Relaxed structures: AgCNS

In AgCNS, one Ag atom in 8 was replaced by Ti or V. All runs used one cell of 32 atoms, in which the atoms and the lattice relaxed.

Ti substituting for Ag in AgCNS (Pnnm), 1 in 8, spin-polarized, relaxed in PBEsol:
32
Lattice="-6.8172 0.1184 -4.0011 6.8172 -0.1184 -4.0011 0.1876 -11.0108 0" pbc="T T T"
Ag -2.217 -7.158 -6.077
S 0.284 -8.309 -6.036
C 1.165 -6.899 -6.023
N 1.82 -5.925 -6.021
C -0.973 -4.128 -5.983
S -0.106 -2.717 -6.015
N -1.596 -5.123 -5.946
Ag 2.25 -3.847 -5.927
N -1.587 -10.504 -4.001
N 5.884 -10.299 -4.001
C 4.685 -9.986 -4.001
Ti -5.846 -9.567 -4.001
C -2.349 -9.61 -4.001
Ag 1.37 -9.378 -4.001
S 3.745 -8.551 -4.001
S -3.38 -8.313 -4.001
S -3.477 -2.691 -4.001
S 3.364 -2.648 -4.001
Ag -1.042 -1.496 -4.001
Ag 5.76 -1.508 -4.001
C -4.311 -1.286 -4.001
C 2.337 -1.349 -4.001
N 1.524 -0.497 -4.001
N -4.925 -0.276 -4.001
N -1.596 -5.123 -2.056
Ag 2.25 -3.847 -2.075
S 0.284 -8.309 -1.967
C 1.165 -6.899 -1.979
N 1.82 -5.925 -1.981
C -0.973 -4.128 -2.02
S -0.106 -2.717 -1.987
Ag -2.217 -7.158 -1.925

V substituting for Ag in AgCNS (Pnnm), 1 in 8, spin-polarized, relaxed in PBEsol:
32
Lattice="-6.734 0.1526 -4.0209 6.734 -0.1526 -4.0209 0.2383 -11.0429 0" pbc="T T T"
S 0.294 -8.333 -6.066
C 1.168 -6.929 -5.986
N 1.853 -5.974 -5.952
N -1.545 -5.121 -5.993
C -0.921 -4.126 -6.011
Ag 2.309 -3.898 -5.968
S -0.05 -2.718 -6.018
Ag -2.154 -7.17 -5.925
N -1.496 -10.568 -4.021
N 5.772 -10.32 -4.021
C -2.292 -9.705 -4.021
C 4.768 -9.666 -4.021
V -5.691 -9.607 -4.021
Ag 1.208 -9.505 -4.021
S 3.653 -8.468 -4.021
S -3.358 -8.43 -4.021
S -3.48 -2.661 -4.021
S 3.416 -2.705 -4.021
Ag -1.115 -1.58 -4.021
Ag 5.773 -1.532 -4.021
C 2.429 -1.381 -4.021
C -4.348 -1.263 -4.021
N 1.684 -0.473 -4.021
N -5.02 -0.282 -4.021
Ag -2.154 -7.17 -2.117
C 1.168 -6.929 -2.055
N 1.853 -5.974 -2.09
Ag 2.309 -3.898 -2.074
S 0.294 -8.333 -1.976
N -1.545 -5.121 -2.049
C -0.921 -4.126 -2.031
S -0.05 -2.718 -2.023
